Relaxed structures: BaTiO3

Superlattices of BaTiO3 and SrTiO3 were built with (001) interfaces. Each has n planes of Ba and then n of Sr, and n was varied. Each stands free: its atoms and lattice relaxed, so the two kinds of layer share one in-plane lattice. The two pure crystals are given unstrained, in the same structure.

BaSrTi2O6 (P4mm), 1 + 1 superlattice, relaxed in PBE (GPAW):
{"group": "P4mm", "cell": {"a": 3.968, "c": 8.165}, "sites": [["Ba", "1b", 0.5, 0.5, 0.7928], ["O", "1a", 0, 0, 0.2795], ["O", "1a", 0, 0, 0.7712], ["O", "2c", 0, 0.5, 0.0387], ["O", "2c", 0, 0.5, 0.5213], ["Sr", "1b", 0.5, 0.5, 0.2968], ["Ti", "1a", 0, 0, 0.0566], ["Ti", "1a", 0, 0, 0.5431]]}

BaSrTi2O6 (P4mm), 2 + 2 superlattice, relaxed in PBE (GPAW):
{"group": "P4mm", "cell": {"a": 3.964, "c": 16.41}, "sites": [["Ba", "1b", 0.5, 0.5, 0.6432], ["Ba", "1b", 0.5, 0.5, 0.8997], ["O", "1a", 0, 0, 0.1429], ["O", "1a", 0, 0, 0.3862], ["O", "1a", 0, 0, 0.6314], ["O", "1a", 0, 0, 0.8883], ["O", "2c", 0, 0.5, 0.0225], ["O", "2c", 0, 0.5, 0.2643], ["O", "2c", 0, 0.5, 0.5069], ["O", "2c", 0, 0.5, 0.7651], ["Sr", "1b", 0.5, 0.5, 0.1527], ["Sr", "1b", 0.5, 0.5, 0.3965], ["Ti", "1a", 0, 0, 0.0324], ["Ti", "1a", 0, 0, 0.2747], ["Ti", "1a", 0, 0, 0.5183], ["Ti", "1a", 0, 0, 0.7761]]}
